PbHgS2 (R-3m)

PbHgS2 was built from PbHgTe2 (R-3m; itself made from PbTe by substitution) by replacing Te by S.

PBEsol: plane-wave DFT (VASP), gave the structure
PET-MAD-S 1.6: machine-learned potential, relaxed for itself

Computing times, on virtual CPUs of a shared server
Method | k-points | One run
PBEsol (VASP) | 12×12×12 | 3.3 min on 2 CPUs
PET-MAD-S 1.6 | n/a | under 1 s on 1 CPU
One run is the wall time to compute the 4-atom cell from scratch, at fixed geometry with those k-points, plus any analysis of its bands, orbitals and charges, which differs between methods.

A machine-learned potential finds that this structure, once disturbed, distorts and gains at least 96 meV per atom. The formation energy's elemental references include the S8 molecule.

Method | Formation energy (eV/atom) | Volume per atom (Å³)
PBEsol | −0.288 | 22.87
PET-MAD-S 1.6 | −0.386 | 23.82

It has no band gap in PBEsol.

At 0 K, PET-MAD-S 1.6 finds it unstable against strain.

The crystal is trigonal, R-3m (No. 166, hexagonal axes), with a = 4.046 Å, c = 19.357 Å. Its sites are S 6c (0, 0, 0.2430); Hg 3b (0, 0, 1/2); Pb 3a (0, 0, 0). Hg has 6 S at 2.76 Å; Pb has 6 S at 2.92 Å.